Crystal record: Ca2AgSb (Fm-3m)

The starting structure is a calculated one from the Alexandria database (agm002140808).

r2SCAN: meta-GGA DFT (VASP), gave the structure
PBEsol: plane-wave DFT (VASP), relaxed for itself
PET-MAD-S 1.6: machine-learned potential, relaxed for itself
TASK: meta-GGA DFT (GPAW), at the r2SCAN geometry

Computing times, on virtual CPUs of a shared Intel Xeon server
Method | k-points | One run
r2SCAN (VASP) | 7×7×7 | not given
r2SCAN (GPAW) | 7×7×7 | 2.5 min on 2 CPUs
PBEsol (VASP) | 7×7×7 | not given
mBJ (VASP) | 7×7×7 | not given
TASK (GPAW) | 7×7×7 | 86 s on 2 CPUs
PET-MAD-S 1.6 | n/a | under 1 s on 1 CPU
One run is the wall time to compute the 4-atom cell from scratch, at fixed geometry with those k-points, plus any analysis of its bands, orbitals and charges, which differs between methods.

Spin-orbit coupling is left out of the properties listed below, though the crystal holds Sb. TASK is a meta-GGA for band gaps, whose exchange depends strongly on the kinetic energy density, with LDA correlation.

data_Ca2AgSb
_symmetry_space_group_name_H-M 'Fm-3m'
_symmetry_Int_Tables_number 225
_cell_length_a 7.538
_cell_length_b 7.538
_cell_length_c 7.538
_cell_angle_alpha 90
_cell_angle_beta 90
_cell_angle_gamma 90
loop_
_atom_site_label
_atom_site_fract_x
_atom_site_fract_y
_atom_site_fract_z
Ca1 0.25 0.25 0.25
Ag1 0 0 0
Sb1 0 0 0.5

Property | Method and value
Band gap (eV) | r2SCAN gives 0.00, PBEsol gives 0.00, TASK gives 0.24
Formation energy (eV/atom) | r2SCAN gives −0.763, PBEsol gives −0.692, PET-MAD-S 1.6 gives −0.744
Volume per atom (Å³) | r2SCAN gives 26.77, PBEsol gives 25.74, PET-MAD-S 1.6 gives 26.83
Bulk modulus (GPa) | PBEsol gives 46, PET-MAD-S 1.6 gives 40
Shear modulus (GPa) | PBEsol gives 28, PET-MAD-S 1.6 gives 22
Debye temperature from elasticity (K) | PBEsol gives 263, PET-MAD-S 1.6 gives 238
Highest TO phonon at Γ (cm⁻¹) | r2SCAN gives 174, PBEsol gives 174, PET-MAD-S 1.6 gives 172

It has no band gap in r2SCAN.

At 0 K, r2SCAN finds no imaginary vibration at the zone centre.